Relaxed structures: Li2Ta2Se3S

In Li2Ta2Se3S, every Li atom was replaced by Na or K. Each began in the structure of Li2Ta2Se3S, and the atoms and the lattice relaxed within its symmetry.

Li2Ta2Se3S (P3m1), relaxed in LDA (Quantum ESPRESSO):
{"group": "P3m1", "cell": {"a": 3.395, "c": 13.183}, "sites": [["Li", "1b", "1/3", "2/3", 0.4902], ["Li", "1b", "1/3", "2/3", 0.9996], ["S", "1a", 0, 0, 0.1176], ["Se", "1a", 0, 0, 0.3594], ["Se", "1c", "2/3", "1/3", 0.6169], ["Se", "1c", "2/3", "1/3", 0.8693], ["Ta", "1b", "1/3", "2/3", 0.2326], ["Ta", "1b", "1/3", "2/3", 0.7432]]}

Li2Ta2Se3S (P3m1), relaxed in r2SCAN (GPAW):
{"group": "P3m1", "cell": {"a": 3.463, "c": 13.497}, "sites": [["Li", "1b", "1/3", "2/3", 0.4903], ["Li", "1b", "1/3", "2/3", 0.9992], ["S", "1a", 0, 0, 0.1197], ["Se", "1a", 0, 0, 0.3575], ["Se", "1c", "2/3", "1/3", 0.6189], ["Se", "1c", "2/3", "1/3", 0.8668], ["Ta", "1b", "1/3", "2/3", 0.2331], ["Ta", "1b", "1/3", "2/3", 0.743]]}

Li2Ta2Se3S (P3m1), relaxed in MS-B86bl (VASP):
{"group": "P3m1", "cell": {"a": 3.454, "c": 13.554}, "sites": [["Li", "1b", "1/3", "2/3", 0.4895], ["Li", "1b", "1/3", "2/3", 0.9999], ["S", "1a", 0, 0, 0.1205], ["Se", "1a", 0, 0, 0.3566], ["Se", "1c", "2/3", "1/3", 0.6198], ["Se", "1c", "2/3", "1/3", 0.866], ["Ta", "1b", "1/3", "2/3", 0.2332], ["Ta", "1b", "1/3", "2/3", 0.743]]}

Li2Ta2Se3S (P3m1), relaxed in HSE06 (VASP):
{"group": "P3m1", "cell": {"a": 3.434, "c": 13.424}, "sites": [["Li", "1b", "1/3", "2/3", 0.4904], ["Li", "1b", "1/3", "2/3", 0.9996], ["S", "1a", 0, 0, 0.1194], ["Se", "1a", 0, 0, 0.3577], ["Se", "1c", "2/3", "1/3", 0.6185], ["Se", "1c", "2/3", "1/3", 0.8671], ["Ta", "1b", "1/3", "2/3", 0.233], ["Ta", "1b", "1/3", "2/3", 0.7429]]}

Na2Ta2Se3S (P3m1), relaxed in LDA (Quantum ESPRESSO):
{"group": "P3m1", "cell": {"a": 3.431, "c": 14.584}, "sites": [["Na", "1b", "1/3", "2/3", 0.4895], ["Na", "1b", "1/3", "2/3", 0.9985], ["S", "1a", 0, 0, 0.1309], ["Se", "1a", 0, 0, 0.3468], ["Se", "1c", "2/3", "1/3", 0.6304], ["Se", "1c", "2/3", "1/3", 0.8559], ["Ta", "1b", "1/3", "2/3", 0.2335], ["Ta", "1b", "1/3", "2/3", 0.7432]]}

Na2Ta2Se3S (P3m1), relaxed in r2SCAN (GPAW):
{"group": "P3m1", "cell": {"a": 3.502, "c": 14.74}, "sites": [["Na", "1b", "1/3", "2/3", 0.4895], ["Na", "1b", "1/3", "2/3", 0.9983], ["S", "1a", 0, 0, 0.1312], ["Se", "1a", 0, 0, 0.3466], ["Se", "1c", "2/3", "1/3", 0.6308], ["Se", "1c", "2/3", "1/3", 0.8552], ["Ta", "1b", "1/3", "2/3", 0.2339], ["Ta", "1b", "1/3", "2/3", 0.7431]]}

Na2Ta2Se3S (P3m1), relaxed in MS-B86bl (VASP):
{"group": "P3m1", "cell": {"a": 3.502, "c": 14.896}, "sites": [["Na", "1b", "1/3", "2/3", 0.4887], ["Na", "1b", "1/3", "2/3", 0.9993], ["S", "1a", 0, 0, 0.1329], ["Se", "1a", 0, 0, 0.3447], ["Se", "1c", "2/3", "1/3", 0.6325], ["Se", "1c", "2/3", "1/3", 0.8536], ["Ta", "1b", "1/3", "2/3", 0.2339], ["Ta", "1b", "1/3", "2/3", 0.743]]}

K2Ta2Se3S (P3m1), relaxed in LDA (Quantum ESPRESSO):
{"group": "P3m1", "cell": {"a": 3.471, "c": 15.811}, "sites": [["K", "1b", "1/3", "2/3", 0.4897], ["K", "1b", "1/3", "2/3", 0.9976], ["S", "1a", 0, 0, 0.1407], ["Se", "1a", 0, 0, 0.3377], ["Se", "1c", "2/3", "1/3", 0.64], ["Se", "1c", "2/3", "1/3", 0.8457], ["Ta", "1b", "1/3", "2/3", 0.2343], ["Ta", "1b", "1/3", "2/3", 0.7428]]}

K2Ta2Se3S (P3m1), relaxed in r2SCAN (GPAW):
{"group": "P3m1", "cell": {"a": 3.545, "c": 16.09}, "sites": [["K", "1b", "1/3", "2/3", 0.4897], ["K", "1b", "1/3", "2/3", 0.9975], ["S", "1a", 0, 0, 0.1416], ["Se", "1a", 0, 0, 0.3368], ["Se", "1c", "2/3", "1/3", 0.6412], ["Se", "1c", "2/3", "1/3", 0.8445], ["Ta", "1b", "1/3", "2/3", 0.2346], ["Ta", "1b", "1/3", "2/3", 0.7428]]}

K2Ta2Se3S (P3m1), relaxed in MS-B86bl (VASP):
{"group": "P3m1", "cell": {"a": 3.555, "c": 16.297}, "sites": [["K", "1b", "1/3", "2/3", 0.4899], ["K", "1b", "1/3", "2/3", 0.9976], ["S", "1a", 0, 0, 0.1434], ["Se", "1a", 0, 0, 0.3347], ["Se", "1c", "2/3", "1/3", 0.6432], ["Se", "1c", "2/3", "1/3", 0.8425], ["Ta", "1b", "1/3", "2/3", 0.2346], ["Ta", "1b", "1/3", "2/3", 0.7428]]}

K2Ta2Se3S (P3m1), relaxed in HSE06 (VASP):
{"group": "P3m1", "cell": {"a": 3.525, "c": 16.136}, "sites": [["K", "1b", "1/3", "2/3", 0.4897], ["K", "1b", "1/3", "2/3", 0.9976], ["S", "1a", 0, 0, 0.1424], ["Se", "1a", 0, 0, 0.3358], ["Se", "1c", "2/3", "1/3", 0.642], ["Se", "1c", "2/3", "1/3", 0.8437], ["Ta", "1b", "1/3", "2/3", 0.2345], ["Ta", "1b", "1/3", "2/3", 0.7428]]}
